Relaxed structures: Mg3Ga2GeO8

One point defect at a time was put into Mg3Ga2GeO8: O vacancy (site 4 of 8); O vacancy (site 8 of 8); Ga vacancy (site 1 of 2). The perfect cell has 28 atoms. Its lattice was held, and the atoms relaxed.

Mg3Ga2GeO8 (Cm), relaxed in r2SCAN:
{"group": "Cm", "cell": {"a": 16.86, "b": 3.172, "c": 5.607, "beta": 96.7}, "sites": [["Ga", "2a", 0.3201, 0.5, 0.606], ["Ga", "2a", 0.324, 0, 0.112], ["Ge", "2a", 0.4973, 0, 0.4985], ["Mg", "2a", 0.1631, 0.5, 0.883], ["Mg", "2a", 0.1751, 0, 0.3924], ["Mg", "2a", 0.4897, 0.5, 0.9946], ["O", "2a", 0.046, 0.5, 0.8168], ["O", "2a", 0.0566, 0, 0.3847], ["O", "2a", 0.2034, 0, 0.0609], ["O", "2a", 0.204, 0.5, 0.5789], ["O", "2a", 0.3113, 0, 0.4345], ["O", "2a", 0.3316, 0.5, 0.9413], ["O", "2a", 0.4355, 0.5, 0.6094], ["O", "2a", 0.4422, 0, 0.1871]]}

Mg3Ga2GeO8 (Cm), relaxed in PBEsol:
{"group": "Cm", "cell": {"a": 16.861, "b": 3.183, "c": 5.631, "beta": 96.73}, "sites": [["Ga", "2a", 0.176, 0.5, 0.8882], ["Ga", "2a", 0.1799, 0, 0.3941], ["Ge", "2a", 0.0027, 0.5, 0.5013], ["Mg", "2a", 0.0109, 0, 0.0057], ["Mg", "2a", 0.3245, 0.5, 0.6077], ["Mg", "2a", 0.3369, 0, 0.117], ["O", "2a", 0.0577, 0.5, 0.8134], ["O", "2a", 0.0644, 0, 0.3905], ["O", "2a", 0.1675, 0, 0.0588], ["O", "2a", 0.1892, 0.5, 0.566], ["O", "2a", 0.296, 0, 0.4208], ["O", "2a", 0.2964, 0.5, 0.9393], ["O", "2a", 0.4433, 0.5, 0.6153], ["O", "2a", 0.4543, 0, 0.1819]]}

Mg3Ga2GeO8 (Cm), relaxed in r2SCAN+D3(BJ)-ATM:
{"group": "Cm", "cell": {"a": 16.82, "b": 3.164, "c": 5.597, "beta": 96.68}, "sites": [["Ga", "2a", 0.32, 0.5, 0.6061], ["Ga", "2a", 0.324, 0, 0.1118], ["Ge", "2a", 0.4973, 0, 0.4985], ["Mg", "2a", 0.163, 0.5, 0.8833], ["Mg", "2a", 0.1752, 0, 0.3923], ["Mg", "2a", 0.4898, 0.5, 0.9948], ["O", "2a", 0.046, 0.5, 0.8172], ["O", "2a", 0.0567, 0, 0.3843], ["O", "2a", 0.2034, 0, 0.061], ["O", "2a", 0.2039, 0.5, 0.5791], ["O", "2a", 0.3112, 0, 0.4344], ["O", "2a", 0.3317, 0.5, 0.9411], ["O", "2a", 0.4356, 0.5, 0.6093], ["O", "2a", 0.4422, 0, 0.1869]]}

A neutral O vacancy (site 4 of 8) in Mg3Ga2GeO8 (Cm), 28-atom cell, relaxed in r2SCAN:
27
Lattice="0 6.3431 0 0.6366 3.1715 -5.5705 -8.4301 -1.5858 0.0262" pbc="T T T"
Mg -7.52 1.601 -5.369
O -4.895 4.746 -5.271
O -5.118 7.939 -5.196
Mg -2.219 4.782 -4.946
Mg -2.146 7.973 -4.906
O -0.302 4.786 -4.569
O -0.262 7.937 -4.513
O -6.874 4.692 -3.473
Ga -4.4 1.563 -3.434
Ga -4.988 4.735 -3.403
O -7.169 1.662 -3.248
O -3.048 4.745 -3.208
Ge -7.937 3.342 -2.844
Ge 0.247 1.729 -2.703
O -4.976 6.38 -2.496
O -4.934 3.103 -2.432
Mg -2.621 6.305 -2.162
O -0.677 6.332 -2.247
Mg -2.804 3.212 -2.085
O -0.975 2.796 -1.878
O -7.321 -0.032 -1.025
O -7.401 3.181 -1.028
Ga -5.429 -0.005 -0.681
Ga -5.477 3.174 -0.637
O -3.387 -0.009 -0.367
O -3.469 3.251 -0.262
Mg -8.365 1.569 0.004

A neutral O vacancy (site 4 of 8) in Mg3Ga2GeO8 (Cm), 28-atom cell, relaxed in PBEsol:
27
Lattice="0 6.3667 0 0.6394 3.1834 -5.5946 -8.4305 -1.5917 0.0306" pbc="T T T"
Mg -7.629 4.775 -5.534
Mg -7.577 7.959 -5.514
O -5.074 7.956 -5.282
O -5.011 4.777 -5.247
Mg -2.173 4.772 -4.924
Mg -2.223 7.96 -4.858
O -0.234 4.769 -4.591
O -0.263 7.965 -4.577
O -6.914 1.597 -3.366
Ga -4.85 1.593 -3.396
O -6.949 4.772 -3.382
Ga -5.013 4.777 -3.373
O -3.06 4.774 -3.224
Ge -8.072 0.009 -2.766
Ge -8.044 3.163 -2.786
O -4.922 3.186 -2.396
O -4.918 6.367 -2.402
Mg -2.739 3.184 -2.162
O -0.743 3.158 -2.192
Mg -2.727 6.362 -2.16
O -0.735 6.398 -2.195
O -7.35 0.012 -1.028
O -7.37 3.174 -1.031
Ga -5.417 0.005 -0.615
Ga -5.417 3.178 -0.611
O -3.405 -0.012 -0.297
O -3.397 3.195 -0.294

A neutral O vacancy (site 4 of 8) in Mg3Ga2GeO8 (Cm), 28-atom cell, relaxed in r2SCAN+D3(BJ)-ATM:
27
Lattice="0 6.3286 0 0.6345 3.1643 -5.5605 -8.41 -1.5821 0.0253" pbc="T T T"
Mg -7.508 1.595 -5.366
O -4.89 4.736 -5.258
O -5.104 7.919 -5.186
Mg -2.214 4.771 -4.936
Mg -2.143 7.953 -4.895
O -0.302 4.773 -4.562
O -0.263 7.917 -4.512
O -6.867 4.694 -3.457
Ga -4.392 1.562 -3.427
Ga -4.98 4.728 -3.394
O -7.142 1.653 -3.25
O -3.04 4.735 -3.202
Ge -7.924 3.325 -2.837
Ge 0.255 1.716 -2.703
O -4.962 6.37 -2.487
O -4.927 3.098 -2.43
Mg -2.62 6.294 -2.157
O -0.68 6.317 -2.236
Mg -2.792 3.203 -2.085
O -0.96 2.802 -1.889
O -7.304 -0.033 -1.021
O -7.384 3.171 -1.027
Ga -5.416 -0.005 -0.676
Ga -5.463 3.166 -0.636
O -3.381 -0.009 -0.363
O -3.459 3.241 -0.265
Mg -8.344 1.565 0

A neutral O vacancy (site 8 of 8) in Mg3Ga2GeO8 (Cm), 28-atom cell, relaxed in r2SCAN:
27
Lattice="0 6.3431 0 0.6366 3.1715 -5.5705 -8.4301 -1.5858 0.0262" pbc="T T T"
Mg -7.642 4.754 -5.518
Mg -7.624 7.932 -5.511
O -5.002 4.741 -5.215
O -5.009 7.945 -5.215
Mg -2.194 4.776 -4.941
Mg -2.187 7.91 -4.939
O -0.263 4.757 -4.549
O -0.252 7.93 -4.542
O -6.951 1.603 -3.361
Ga -5.01 1.593 -3.351
O -6.952 4.741 -3.36
Ga -5.011 4.751 -3.351
O -3.062 1.582 -3.235
O -3.064 4.761 -3.235
Ge -8.065 3.172 -2.751
Ge -8.075 6.341 -2.744
O -4.909 3.172 -2.368
O -4.968 6.344 -2.408
Mg -2.703 3.173 -2.186
Mg -2.698 6.342 -2.184
O -0.71 3.174 -2.144
O -0.708 6.341 -2.136
O -7.342 0.002 -1.022
O -7.333 3.17 -1.012
Ga -5.399 0 -0.614
Ga -5.41 3.171 -0.583
O -3.392 -0.002 -0.334

A neutral O vacancy (site 8 of 8) in Mg3Ga2GeO8 (Cm), 28-atom cell, relaxed in PBEsol:
27
Lattice="0 6.3667 0 0.6394 3.1834 -5.5946 -8.4305 -1.5917 0.0306" pbc="T T T"
Mg -7.652 1.606 -5.527
Mg -7.701 4.763 -5.549
O -4.929 4.771 -5.237
O -4.962 7.961 -5.239
Mg -2.219 4.804 -4.973
Mg -2.183 7.933 -4.963
O -0.276 4.771 -4.583
O -0.236 7.963 -4.557
O -6.933 1.636 -3.38
Ga -4.992 1.608 -3.359
O -6.939 4.734 -3.381
Ga -4.996 4.76 -3.357
O -3.053 1.597 -3.244
O -3.054 4.771 -3.238
Ge -8.071 3.183 -2.78
Ge -8.07 -0.003 -2.747
O -4.968 6.368 -2.424
O -4.876 3.184 -2.325
Mg -2.687 3.184 -2.169
O -0.693 3.177 -2.161
Mg -2.694 6.367 -2.195
O -0.698 6.373 -2.153
O -7.331 0.004 -1.006
O -7.39 3.18 -0.995
Ga -5.382 -0.002 -0.616
Ga -5.533 3.182 -0.6
O -3.385 -0.008 -0.342

A neutral O vacancy (site 8 of 8) in Mg3Ga2GeO8 (Cm), 28-atom cell, relaxed in r2SCAN+D3(BJ)-ATM:
27
Lattice="0 6.3286 0 0.6345 3.1643 -5.5605 -8.41 -1.5821 0.0253" pbc="T T T"
Mg -7.617 4.745 -5.509
Mg -7.604 7.912 -5.504
O -4.998 4.729 -5.205
O -5.003 7.928 -5.205
Mg -2.187 4.766 -4.933
Mg -2.184 7.89 -4.934
O -0.262 4.747 -4.541
O -0.256 7.91 -4.538
O -6.938 1.595 -3.356
O -6.939 4.735 -3.354
Ga -5.001 1.588 -3.346
Ga -5.001 4.741 -3.346
O -3.053 1.578 -3.231
O -3.056 4.751 -3.231
Ge -8.047 3.166 -2.743
Ge -8.058 6.327 -2.741
O -4.899 3.164 -2.368
O -4.955 6.329 -2.403
Mg -2.7 3.165 -2.185
Mg -2.694 6.328 -2.179
O -0.713 3.167 -2.136
O -0.709 6.325 -2.129
O -7.326 0.002 -1.021
O -7.308 3.163 -1.012
Ga -5.39 0 -0.612
Ga -5.374 3.164 -0.577
O -3.385 -0.001 -0.333

A neutral Ga vacancy (site 1 of 2) in Mg3Ga2GeO8 (Cm), 28-atom cell, spin-polarized, relaxed in r2SCAN:
27
Lattice="0 6.3431 0 0.6366 3.1715 -5.5705 -8.4301 -1.5858 0.0262" pbc="T T T"
Mg -7.552 4.751 -5.469
Mg -7.349 7.927 -5.394
O -5.095 7.933 -5.347
O -5.069 4.757 -5.237
Mg -2.124 7.949 -5.008
Mg -2.152 4.749 -4.901
O -0.211 4.728 -4.52
O -0.199 7.95 -4.531
O -7.046 1.587 -3.304
Ga -5.058 4.747 -3.346
O -6.995 4.751 -3.308
O -2.758 1.602 -3.21
O -3.087 4.757 -3.224
Ge 0.31 4.808 -2.738
Ge 0.298 7.873 -2.736
O -4.94 6.394 -2.45
O -4.935 3.115 -2.428
Mg -2.815 3.186 -2.166
O -0.777 3.163 -2.154
Mg -2.816 6.343 -2.187
O -0.791 6.34 -2.206
O -7.4 0.006 -1.028
O -7.407 3.16 -1.026
Ga -5.378 0.008 -0.649
Ga -5.374 3.168 -0.633
O -3.38 0.021 -0.329
O -3.36 3.163 -0.302

A neutral Ga vacancy (site 1 of 2) in Mg3Ga2GeO8 (Cm), 28-atom cell, spin-polarized, relaxed in PBEsol:
27
Lattice="0 6.3667 0 0.6394 3.1834 -5.5946 -8.4305 -1.5917 0.0306" pbc="T T T"
Mg -7.538 4.769 -5.476
Mg -7.35 1.591 -5.396
O -5.129 7.956 -5.383
O -5.08 4.773 -5.262
Mg -2.137 7.974 -4.993
Mg -2.157 4.763 -4.924
O -0.206 4.751 -4.559
O -0.184 7.975 -4.566
Ga -5.043 4.768 -3.355
O -7.048 1.59 -3.302
O -6.987 4.764 -3.328
O -2.724 1.61 -3.19
O -3.076 4.775 -3.235
Ge -8.098 3.214 -2.74
Ge -8.112 6.331 -2.732
O -4.955 6.422 -2.467
O -4.951 3.124 -2.446
Mg -2.824 3.193 -2.172
Mg -2.818 6.374 -2.194
O -0.774 6.363 -2.22
O -0.774 3.198 -2.149
O -7.41 0.008 -1.026
O -7.412 3.173 -1.027
Ga -5.38 0.002 -0.66
Ga -5.359 3.178 -0.638
O -3.393 0.01 -0.324
O -3.371 3.177 -0.297

A neutral Ga vacancy (site 1 of 2) in Mg3Ga2GeO8 (Cm), 28-atom cell, spin-polarized, relaxed in r2SCAN+D3(BJ)-ATM:
27
Lattice="0 6.3286 0 0.6345 3.1643 -5.5605 -8.41 -1.5821 0.0253" pbc="T T T"
Mg -7.555 4.741 -5.477
Mg -7.309 7.909 -5.379
O -5.052 7.91 -5.31
O -5.045 4.743 -5.228
Mg -2.123 7.934 -5.015
Mg -2.157 4.737 -4.89
O -0.219 4.714 -4.509
O -0.199 7.941 -4.52
O -7.012 1.597 -3.295
O -6.981 4.738 -3.308
Ga -5.063 4.725 -3.349
O -2.757 1.603 -3.223
O -3.099 4.748 -3.206
Ge -8.097 3.216 -2.707
Ge 0.286 7.864 -2.724
O -4.929 3.087 -2.427
O -4.932 6.384 -2.449
Mg -2.796 3.172 -2.163
Mg -2.796 6.34 -2.188
O -0.792 6.328 -2.204
O -0.778 3.149 -2.143
O -7.377 0.006 -1.026
O -7.387 3.153 -1.022
Ga -5.378 -0.006 -0.636
Ga -5.369 3.167 -0.622
O -3.372 0.028 -0.344
O -3.345 3.151 -0.312
